Crystal record: CaLaRuCu (Amm2)

This crystal was derived from CaLaIrCu (Amm2) by replacing Ir by Ru.

r2SCAN: meta-GGA DFT (our DFT code), gave the structure
HSE06: hybrid DFT (our DFT code), relaxed for itself
PBEsol: plane-wave DFT (our DFT code), relaxed for itself
MACE-MPA-0: machine-learned potential, relaxed for itself

Computing times, on virtual CPUs of a shared AMD EPYC server
Method | k-points | One run
r2SCAN (our DFT code) | 9×9×9 | 90 s on 1 CPU
r2SCAN (GPAW) | 9×9×9 | not given
PBEsol (our DFT code) | 9×9×9 | 49 s on 1 CPU
r2SCAN (our DFT code, second run) | 9×9×9 | 45 s on 1 CPU
HSE06 (our DFT code) | 9×9×9 | 54 s on 8 CPUs
MACE-MPA-0 | n/a | under 1 s on 1 CPU
PBEsol+DMFT (w2dynamics) | 8×10×10 | not given
One run is the wall time to compute the 4-atom cell from scratch, at fixed geometry with those k-points, plus any analysis of its bands, orbitals and charges, which differs between methods. DMFT's k-points and times are for primitive cells, which can have fewer atoms, and one run covers its bands and all the iterations of its loop.

Property | r2SCAN | HSE06 | PBEsol | MACE-MPA-0
Formation energy (eV/atom) | −0.117 | −0.111 | −0.071 | −0.128
Volume per atom (Å³) | 23.30 | 23.50 | 22.34 | 23.36
Bulk modulus (GPa) | n/a | 54 | 58 | 50
Shear modulus (GPa) | n/a | 22 | 23 | 14
Debye temperature from elasticity (K) | n/a | 219 | 225 | 176
Highest TO phonon at Γ (cm⁻¹) | 196 | 192 | 201 | 179

It has no band gap in r2SCAN. It has none in HSE06 either. Dynamical mean-field theory (PBEsol+DMFT in w2dynamics; U = 4.7 eV and J = 0.62 eV on Ru d; no 4f states) describes the paramagnet at 600 K. Such results depend on U and J. The paramagnet is a Fermi liquid. It has a mass enhancement of 1.1 and no large unscreened d moment.

At 0 K, r2SCAN finds no imaginary vibration at the zone centre.

data_CaLaRuCu
_symmetry_space_group_name_H-M 'Amm2'
_symmetry_Int_Tables_number 38
_cell_length_a 4.019
_cell_length_b 4.07
_cell_length_c 11.393
_cell_angle_alpha 90
_cell_angle_beta 90
_cell_angle_gamma 90
loop_
_atom_site_label
_atom_site_fract_x
_atom_site_fract_y
_atom_site_fract_z
Ca1 0 0 0.9998
Cu1 0.5 0 0.4217
La1 0.5 0 0.7214
Ru1 0 0 0.2887